Relaxed structures: BaO2

The crystal structure of BaO2 was changed from I4/mmm to rutile or Pnma. The composition was held, and the atoms and the lattice relaxed within each structure's symmetry.

BaO2 (Pnma), relaxed in PBEsol (VASP):
{"group": "Pnma", "cell": {"a": 8.5, "b": 5.311, "c": 4.277}, "sites": [["Ba", "4c", 0.1236, 0.25, 0.1613], ["O", "4c", 0.0693, 0.75, 0.3482], ["O", "4c", 0.1904, 0.75, 0.1041]]}

BaO2 (Pnma), relaxed in LAK (VASP):
{"group": "Pnma", "cell": {"a": 8.696, "b": 5.434, "c": 4.376}, "sites": [["Ba", "4c", 0.1242, 0.25, 0.1619], ["O", "4c", 0.0693, 0.75, 0.3489], ["O", "4c", 0.1865, 0.75, 0.1003]]}
